Computed properties of Lu2Ru3Pt (R-3m)

This crystal was built from La2Ru3Co (R-3m) by replacing Co by Pt, then replacing La by Lu.

How was it computed?
PBEsol: plane-wave DFT, gave the structure
HSE06: hybrid DFT, relaxed for itself
SevenNet-0: machine-learned potential, relaxed for itself
r2SCAN: meta-GGA DFT, relaxed for itself

Computing times, on virtual CPUs of a shared Intel Xeon server
Method | k-points | One run
PBEsol | 9×9×9 | 1.7 min on 1 CPU
r2SCAN | 9×9×9 | 1.7 min on 1 CPU
HSE06 | 7×7×7 | 1.7 min on 6 CPUs
SevenNet-0 | n/a | under 1 s on 1 CPU
PBEsol+DMFT (w2dynamics) | 10×10×10 | not given
One run is the wall time to compute the 6-atom cell from scratch, at fixed geometry with those k-points, plus any analysis of its bands, orbitals and charges, which differs between methods. DMFT's k-points and times are for primitive cells, which can have fewer atoms, and one run covers its bands and all the iterations of its loop.

HSE06 tends to make a metal's bands too wide and its moments too large, so a GGA is often nearer to measurement. The density of states is a broadened average over interpolated bands, and can be 20% or more from the value at the Fermi level itself.

Where are the atoms?
The crystal is trigonal (R-3m). Its primitive cell in extended XYZ format, in Å:
6
Lattice="2.5742 1.4862 4.4244 -2.5742 1.4862 4.4244 0 -2.9724 4.4244" pbc="T T T"
Pt 0 0 0
Ru 0 -1.486 2.212
Ru 1.287 0.743 2.212
Ru -1.287 0.743 2.212
Lu 0 0 5.029
Lu 0 0 8.245

What does the calculation predict?
Property | Method and value
Formation energy (eV/atom) | PBEsol gives −0.527, HSE06 gives −0.626, SevenNet-0 gives −0.600, r2SCAN gives −0.607
Volume per atom (Å³) | PBEsol gives 16.93, HSE06 gives 17.24, SevenNet-0 gives 17.67, r2SCAN gives 17.25
Bulk modulus (GPa) | PBEsol gives 197, SevenNet-0 gives 195, r2SCAN gives 192
Density of states at E_F (states/eV per atom) | PBEsol gives 0.74, HSE06 gives 0.39, r2SCAN gives 0.63
Shear modulus (GPa) | PBEsol gives 75, SevenNet-0 gives 30, r2SCAN gives 71
Debye temperature from elasticity (K) | PBEsol gives 302, SevenNet-0 gives 194, r2SCAN gives 295
Highest phonon at Γ (cm⁻¹) | PBEsol gives 277, HSE06 gives 264, SevenNet-0 gives 297, r2SCAN gives 269

It has no band gap in PBEsol, and the states at the Fermi level are mainly Ru d. It has none in HSE06 either. Dynamical mean-field theory (PBEsol+DMFT in w2dynamics; U = 4.7 eV and J = 0.62 eV on Ru d; no 4f states) describes the paramagnet at 600 K. Such results depend on U and J. The paramagnet is a Fermi liquid. It has a mass enhancement of 1.2 and no large unscreened d moment.

What is known of its stability?
At 0 K, PBEsol finds no imaginary vibration at the zone centre.